MgZrNi (P-62m)

MgZrNi was modelled from MgZrPd (P-62m) by replacing Pd by Ni.

Method
We optimised the atoms and lattice with plane-wave PBEsol in our DFT code, keeping the symmetry. For comparison we relaxed it with the machine-learned potential SevenNet-l3i5 and r2SCAN (our DFT code).

Computing times, on virtual CPUs of a shared AMD EPYC server
Method | k-points | One run
PBEsol (our DFT code) | 5×5×10 | 32 s on 1 CPU
MS0 (VASP) | 5×5×10 | not given
r2SCAN (our DFT code) | 5×5×10 | 30 s on 1 CPU
SevenNet-l3i5 | n/a | under 1 s on 1 CPU
One run is the wall time to compute the 9-atom cell from scratch, at fixed geometry with those k-points, plus any analysis of its bands, orbitals and charges, which differs between methods.

The properties listed below are for a state with no moment on Ni. The density of states is a broadened average over interpolated bands, and can be 20% or more from the value at the Fermi level itself.

Structure
The crystal is hexagonal (P-62m). Its primitive cell in POSCAR format:
MgZrNi
1.0
7.1182 0 0
-3.5591 6.1646 0
0 0 3.4562
Mg Zr Ni
3 3 3
Direct
0 0.7483 0
0.7483 0 0
0.2517 0.2517 0
0 0.4117 0.5
0.4117 0 0.5
0.5883 0.5883 0.5
0 0 0.5
0.6667 0.3333 0
0.3333 0.6667 0

Stability
At 0 K, PBEsol finds no imaginary vibration at the zone centre, though SevenNet-l3i5 finds it unstable, with imaginary vibration in a supercell of 72 atoms (down to 54i cm⁻¹).

Properties
Property | PBEsol | SevenNet-l3i5 | r2SCAN
Formation energy (eV/atom) | −0.193 | −0.267 | −0.188
Volume per atom (Å³) | 16.85 | 17.27 | 17.23
Bulk modulus (GPa) | 108 | 110 | 107
Density of states at E_F (states/eV per atom) | 0.85 | n/a | 0.81
Shear modulus (GPa) | 29 | 21 | 31
Debye temperature from elasticity (K) | 296 | 253 | 306
Highest phonon at Γ (cm⁻¹) | 339 | 314 | 340

It has no band gap in PBEsol. The force field EAM has no result, as it relaxes the parent to another structure.